Crystal record: LiPbN (P42/mmc)

This crystal was modelled from LiSrN (P42/mmc) by replacing Sr by Pb.

Method
We optimised the atoms and lattice with plane-wave PBE in our DFT code, keeping the symmetry. For comparison we relaxed it with the machine-learned potential PET-MAD-S 1.6.

Computing times, on virtual CPUs of a shared Intel Xeon (Granite Rapids) server
Method | k-points | One run
PBE (our DFT code) | 10×10×6 | 36 s on 1 CPU
r2SCAN+rVV10 (VASP) | 10×10×6 | not given
PET-MAD-S 1.6 | n/a | under 1 s on 1 CPU
One run is the wall time to compute the 6-atom cell from scratch, at fixed geometry with those k-points, plus any analysis of its bands, orbitals and charges, which differs between methods.

The density of states is a broadened average over interpolated bands, and can be 20% or more from the value at the Fermi level itself. The k-mesh alone can make changes of about 3% in the density of states, so its trend here is hardly resolved.

Structure
The crystal is tetragonal, P42/mmc (No. 131), with a = 3.860 Å, c = 6.975 Å. Its sites are Li 2b (1/2, 1/2, 0); N 2c (0, 1/2, 0); Pb 2e (0, 0, 1/4).

Properties
Property | PBE | PET-MAD-S 1.6
Formation energy (eV/atom) | 0.232 | 0.159
Volume per atom (Å³) | 17.32 | 16.89
Bulk modulus (GPa) | 59 | n/a
Density of states at E_F (states/eV per atom) | 0.24 | n/a
Shear modulus (GPa) | 11 | n/a
Highest phonon at Γ (cm⁻¹) | 716 | 730

It has no band gap in PBE, and the states at the Fermi level are mainly N p and Pb p.

Stability
At 0 K, PBE finds it unstable, with imaginary vibration at the zone centre (down to 84i cm⁻¹). In PBE it is unstable against its elements.